Relaxed structures: NbN

In NbN, every N atom was replaced by C, P or As. Each began in the structure of NbN, and the atoms and the lattice relaxed within its symmetry.

NbC (P63/mmc), relaxed in PBEsol (VASP):
{"group": "P6_3/mmc", "cell": {"a": 3.116, "c": 5.516}, "sites": [["C", "2d", "1/3", "2/3", 0.75], ["Nb", "2a", 0, 0, 0]]}

NbAs (P63/mmc), relaxed in PBEsol (VASP):
{"group": "P6_3/mmc", "cell": {"a": 3.358, "c": 7.004}, "sites": [["As", "2d", "1/3", "2/3", 0.75], ["Nb", "2a", 0, 0, 0]]}

NbC (P63/mmc), held on the lattice of NbN, relaxed in PBEsol (VASP):
{"group": "P6_3/mmc", "cell": {"a": 2.903, "c": 5.817}, "sites": [["C", "2d", "1/3", "2/3", 0.75], ["Nb", "2a", 0, 0, 0]]}
